Relaxed structures: AgCu3O2

Biaxial strain was applied to AgCu3O2 in the (001) plane. Positive strain is tensile. Indices refer to the conventional cell of the ordered crystal (Cmce). The atoms and the rest of the lattice relaxed, so that the only stress is the imposed one.

AgCu3O2 (Cmce), relaxed in r2SCAN (VASP):
{"group": "Cmce", "cell": {"a": 5.786, "b": 6.834, "c": 8.625}, "sites": [["Ag", "4b", 0, 0, 0.5], ["Cu", "4a", 0, 0, 0], ["Cu", "8e", 0.25, 0.2072, 0.25], ["O", "8f", 0, 0.2187, 0.1213]]}

AgCu3O2 (Cmce), relaxed in LDA (Quantum ESPRESSO) (doubtful):
{"group": "Cmce", "cell": {"a": 5.601, "b": 6.863, "c": 8.248}, "sites": [["Ag", "4b", 0, 0, 0.5], ["Cu", "4a", 0, 0, 0], ["Cu", "8e", 0.25, 0.2095, 0.25], ["O", "8f", 0, 0.2226, 0.1143]]}

AgCu3O2 (Cmce), -2% biaxial strain in the (001) plane, relaxed in r2SCAN (VASP):
{"group": "Cmce", "cell": {"a": 5.667, "b": 6.704, "c": 8.926}, "sites": [["Ag", "4b", 0, 0, 0.5], ["Cu", "4a", 0, 0, 0], ["Cu", "8e", 0.25, 0.2064, 0.75], ["O", "8f", 0, 0.2181, 0.8784]]}

AgCu3O2 (Cmce), -2% biaxial strain in the (001) plane, relaxed in LDA (Quantum ESPRESSO) (doubtful):
{"group": "Cmce", "cell": {"a": 5.487, "b": 6.728, "c": 8.556}, "sites": [["Ag", "4b", 0, 0, 0.5], ["Cu", "4a", 0, 0, 0], ["Cu", "8e", 0.25, 0.2085, 0.75], ["O", "8f", 0, 0.222, 0.8846]]}

AgCu3O2 (Cmce), -1% biaxial strain in the (001) plane, relaxed in r2SCAN (VASP):
{"group": "Cmce", "cell": {"a": 5.725, "b": 6.773, "c": 8.773}, "sites": [["Ag", "4b", 0, 0, 0.5], ["Cu", "4a", 0, 0, 0], ["Cu", "8e", 0.25, 0.2069, 0.75], ["O", "8f", 0, 0.2185, 0.8787]]}

AgCu3O2 (Cmce), -1% biaxial strain in the (001) plane, relaxed in LDA (Quantum ESPRESSO) (doubtful):
{"group": "Cmce", "cell": {"a": 5.543, "b": 6.796, "c": 8.399}, "sites": [["Ag", "4b", 0, 0, 0.5], ["Cu", "4a", 0, 0, 0], ["Cu", "8e", 0.25, 0.2093, 0.25], ["O", "8f", 0, 0.2225, 0.1147]]}

AgCu3O2 (Cmce), +1% biaxial strain in the (001) plane, relaxed in r2SCAN (VASP):
{"group": "Cmce", "cell": {"a": 5.841, "b": 6.91, "c": 8.451}, "sites": [["Ag", "4b", 0, 0, 0.5], ["Cu", "4a", 0, 0, 0], ["Cu", "8e", 0.25, 0.2081, 0.75], ["O", "8f", 0, 0.2192, 0.8793]]}

AgCu3O2 (Cmce), +1% biaxial strain in the (001) plane, relaxed in LDA (Quantum ESPRESSO) (doubtful):
{"group": "Cmce", "cell": {"a": 5.655, "b": 6.934, "c": 8.086}, "sites": [["Ag", "4b", 0, 0, 0.5], ["Cu", "4a", 0, 0, 0], ["Cu", "8e", 0.25, 0.21, 0.75], ["O", "8f", 0, 0.2228, 0.8865]]}

AgCu3O2 (Cmce), +2% biaxial strain in the (001) plane, relaxed in r2SCAN (VASP):
{"group": "Cmce", "cell": {"a": 5.899, "b": 6.978, "c": 8.289}, "sites": [["Ag", "4b", 0, 0, 0.5], ["Cu", "4a", 0, 0, 0], ["Cu", "8e", 0.25, 0.2083, 0.75], ["O", "8f", 0, 0.2195, 0.8796]]}

AgCu3O2 (Cmce), +2% biaxial strain in the (001) plane, relaxed in LDA (Quantum ESPRESSO) (doubtful):
{"group": "Cmce", "cell": {"a": 5.711, "b": 7.002, "c": 7.926}, "sites": [["Ag", "4b", 0, 0, 0.5], ["Cu", "4a", 0, 0, 0], ["Cu", "8e", 0.25, 0.2103, 0.25], ["O", "8f", 0, 0.2229, 0.1129]]}

AgCu3O2 (Cmce), +2% biaxial strain in the (001) plane, other dimensions held, relaxed in r2SCAN (VASP):
{"group": "Cmce", "cell": {"a": 5.899, "b": 6.978, "c": 8.619}, "sites": [["Ag", "4b", 0, 0, 0.5], ["Cu", "4a", 0, 0, 0], ["Cu", "8e", 0.25, 0.2027, 0.75], ["O", "8f", 0, 0.2149, 0.8767]]}

AgCu3O2 (Cmce), +2% biaxial strain in the (001) plane, other dimensions held, relaxed in LDA (Quantum ESPRESSO) (doubtful):
{"group": "Cmce", "cell": {"a": 5.711, "b": 7.002, "c": 8.242}, "sites": [["Ag", "4b", 0, 0, 0.5], ["Cu", "4a", 0, 0, 0], ["Cu", "8e", 0.25, 0.2041, 0.25], ["O", "8f", 0, 0.2189, 0.1164]]}
